Computed properties of Zr2TiPtS8 (P2/m)

The starting structure is that of ZrTiS4 (P-3m1), with 1/2 of the Ti replaced by Pt in one ordered arrangement.

We optimised the atoms and lattice with plane-wave HSE06+D3 in VASP, keeping the symmetry. For comparison we relaxed it with r2SCAN+D3(BJ) (VASP) and the machine-learned potential MACE-MPA-0+D3(BJ).

Computing times, on virtual CPUs of a shared Intel Xeon server
Method | k-points | One run
HSE06+D3 (VASP) | 2×4×1 | 5.7 min on 8 CPUs
r2SCAN+D3(BJ) (VASP) | 4×7×2 | 3.5 min on 2 CPUs
MS-PBEl (VASP) | 4×7×2 | 8.8 min on 1 CPU
r2SCAN+rVV10 (VASP) | 4×7×2 | 3.9 min on 6 CPUs
PBEsol0 (VASP) | 2×4×1 | 4.7 min on 4 CPUs
MACE-MPA-0+D3(BJ) | n/a | under 1 s on 1 CPU
One run is the wall time to compute the 12-atom cell from scratch, at fixed geometry with those k-points, plus any analysis of its bands, orbitals and charges, which differs between methods. Semilocal runs correct the energies, forces and stresses of HSE06+D3 (VASP) for a coarse k-mesh, and a single run's time leaves them out.

A machine-learned potential finds that this structure, once disturbed, distorts and gains at least 6 meV per atom. Spin-orbit coupling is left out of the properties listed below, though the crystal holds Pt. The formation energy's elemental references include the S8 molecule. Optical values are for the mean permittivity over polarisations, from direct transitions, broadened by 0.1 eV or more, and lack excitons, local fields and phonons. They have a k-mesh of their own (6×10×4), which can leave them a few per cent off. For HSE06+D3 they come from its own bands, often on a coarser mesh. The onset of absorption is not the band gap. In tests on known crystals, it was typically 23% too low in PBEsol and 8% too low in r2SCAN, but 9% too high with the hybrid HSE06. HSE06+D3 (VASP): In tests on layered crystals, this functional mostly had a layer's own lattice within 1%, but put the layers 2 to 3% too far apart. The HSE06+D3 k-mesh is coarse, which can put its gap about 0.1 eV off.

The crystal is monoclinic (P2/m). Its primitive cell in POSCAR format:
Zr2TiPtS8
1.0
6.1409 0 0.0116
0 3.5618 0
0.0226 0 11.5971
S Ti Zr Pt
8 1 2 1
Direct
0.1718 0.5 0.8867
0.1671 0.5 0.3714
0.3326 0 0.6277
0.3414 0 0.1096
0.6586 0 0.8904
0.6674 0 0.3723
0.8329 0.5 0.6286
0.8282 0.5 0.1133
0 0 0
0 0 0.5
0.5 0.5 0.5
0.5 0.5 0

Band gap (eV): HSE06+D3 gives 1.30, r2SCAN+D3(BJ) gives 0.60
Formation energy (eV/atom): r2SCAN+D3(BJ) gives −1.391, MACE-MPA-0+D3(BJ) gives −1.211
Volume per atom (Å³): HSE06+D3 gives 21.14, r2SCAN+D3(BJ) gives 20.85, MACE-MPA-0+D3(BJ) gives 20.41
Onset of strong absorption (10 per μm), in eV: HSE06+D3 gives 1.89, r2SCAN+D3(BJ) gives 1.34

In HSE06+D3 the gap is indirect. The hybrid PBEsol0 in the program VASP disagrees on the band gap, giving 1.97 eV.

At 0 K, MACE-MPA-0+D3(BJ) finds it unstable, with imaginary vibration at the zone centre (down to 82i cm⁻¹).